Rb2ZrClI3Br2 (Cm)

Rb2ZrClI3Br2 was built from Rb2ZrClBr5 (I4mm) by replacing 60% of the Br by I in an ordered pattern.

Method
Our DFT code relaxed the cell in HSE06, with our DFT code's soft PAW datasets, plane waves to 420 eV, Gaussian smearing of 0.02 eV, and energies, forces and stresses corrected to twice the k-points along each axis by r2SCAN's change. A copy was also relaxed with r2SCAN (our DFT code) and r2SCAN+rVV10+SOC (our DFT code).

Computing times, on virtual CPUs of a shared AMD EPYC server
Method | k-points | One run
HSE06 (our DFT code) | 3×3×3 | 80 s on 2 CPUs
r2SCAN (our DFT code) | 5×5×5 | 3 min on 1 CPU
mBEEF (VASP) | 5×5×5 | not given
r2SCAN+rVV10+SOC (our DFT code) | 5×5×5 | 1.7 min on 4 CPUs
B3PW91 (VASP) | 2×2×2 | not given
One run is the wall time to compute the 9-atom cell from scratch, at fixed geometry with those k-points, plus any analysis of its bands, orbitals and charges, which differs between methods. Semilocal runs correct the energies, forces and stresses of HSE06 (our DFT code) and B3PW91 (VASP) for a coarse k-mesh, and a single run's time leaves them out.

The formation energy's elemental references include the Br2 molecule and the I2 molecule.

Properties
Method | Band gap (eV) | Formation energy (eV/atom) | Volume per atom (Å³) | Harmonic-mean hole mass (m_e)
HSE06 | 2.96 | −1.700 | 40.99 | n/a
r2SCAN | 2.26 | −1.832 | 39.18 | n/a
r2SCAN+rVV10+SOC | 2.05 | −1.910 | 37.00 | 0.90

LDA in the program VASP disagrees on the volume per atom, giving 34.01 Å³.

Stability
At 0 K, HSE06 finds no imaginary vibration at the zone centre, though PBEsol in our DFT code finds a vibration that is very soft or unstable.

Structure
The crystal is monoclinic, Cm (No. 8), with a = 10.918 Å, b = 11.762 Å, c = 7.797 Å, β = 132.5°. Its sites are Cl 2a (0.0968, 0, 0.124); Br 2a (0.4340, 0, 0.895), 2a (0.5331, 0, 0.453); I 4b (0.2536, 0.2455, 0.003), 2a (0.9607, 0, 0.528); Rb 4b (0.2368, 0.2330, 0.489); Zr 2a (0.2605, 0, 0.015). Rb has 2 Br at 3.60 to 3.75, 1 Cl at 3.48 and 4 I at 3.86 to 3.92 Å; Zr has 2 Br at 2.60 to 2.62, 1 Cl at 2.44 and 3 I at 2.89 Å.